Relaxed structures: CrCo2Si

In CrCo2Si, every Cr atom was replaced by V, Mn, Mo or W. Each began in the structure of CrCo2Si, and the atoms and the lattice relaxed within its symmetry.

CrCo2Si (Fm-3m), spin-polarized, relaxed in PBEsol (GPAW):
{"group": "Fm-3m", "cell": {"a": 5.58}, "sites": [["Co", "8c", 0.25, 0.25, 0.25], ["Cr", "4a", 0, 0, 0], ["Si", "4b", 0, 0, 0.5]]}

CrCo2Si (Fm-3m), spin-polarized, relaxed in vdW-DF-cx (VASP):
{"group": "Fm-3m", "cell": {"a": 5.578}, "sites": [["Co", "8c", 0.25, 0.25, 0.25], ["Cr", "4a", 0, 0, 0], ["Si", "4b", 0, 0, 0.5]]}

VCo2Si (Fm-3m), spin-polarized, unstable to distortion according to a learned potential, relaxed in PBEsol (GPAW):
{"group": "Fm-3m", "cell": {"a": 5.618}, "sites": [["Co", "8c", 0.25, 0.25, 0.25], ["Si", "4b", 0, 0, 0.5], ["V", "4a", 0, 0, 0]]}

VCo2Si (Fm-3m), spin-polarized, unstable to distortion according to a learned potential, relaxed in vdW-DF-cx (VASP):
{"group": "Fm-3m", "cell": {"a": 5.611}, "sites": [["Co", "8c", 0.25, 0.25, 0.25], ["Si", "4b", 0, 0, 0.5], ["V", "4a", 0, 0, 0]]}

MnCo2Si (Fm-3m), spin-polarized, relaxed in PBEsol (GPAW):
{"group": "Fm-3m", "cell": {"a": 5.577}, "sites": [["Co", "8c", 0.25, 0.25, 0.25], ["Mn", "4a", 0, 0, 0], ["Si", "4b", 0, 0, 0.5]]}

MnCo2Si (Fm-3m), spin-polarized, relaxed in vdW-DF-cx (VASP):
{"group": "Fm-3m", "cell": {"a": 5.572}, "sites": [["Co", "8c", 0.25, 0.25, 0.25], ["Mn", "4a", 0, 0, 0], ["Si", "4b", 0, 0, 0.5]]}

MoCo2Si (Fm-3m), spin-polarized, unstable to distortion according to a learned potential, relaxed in vdW-DF-cx (VASP) (doubtful):
{"group": "Fm-3m", "cell": {"a": 5.74}, "sites": [["Co", "8c", 0.25, 0.25, 0.25], ["Mo", "4a", 0, 0, 0], ["Si", "4b", 0, 0, 0.5]]}

WCo2Si (Fm-3m), spin-polarized, unstable to distortion according to a learned potential, relaxed in vdW-DF-cx (VASP):
{"group": "Fm-3m", "cell": {"a": 5.751}, "sites": [["Co", "8c", 0.25, 0.25, 0.25], ["Si", "4b", 0, 0, 0.5], ["W", "4a", 0, 0, 0]]}

MoCo2Si (Fm-3m), held on the lattice of CrCo2Si, spin-polarized, relaxed in PBEsol (GPAW):
{"group": "Fm-3m", "cell": {"a": 5.58}, "sites": [["Co", "8c", 0.25, 0.25, 0.25], ["Mo", "4a", 0, 0, 0], ["Si", "4b", 0, 0, 0.5]]}

MoCo2Si (Fm-3m), held on the lattice of CrCo2Si, spin-polarized, relaxed in vdW-DF-cx (VASP):
{"group": "Fm-3m", "cell": {"a": 5.578}, "sites": [["Co", "8c", 0.25, 0.25, 0.25], ["Mo", "4a", 0, 0, 0], ["Si", "4b", 0, 0, 0.5]]}
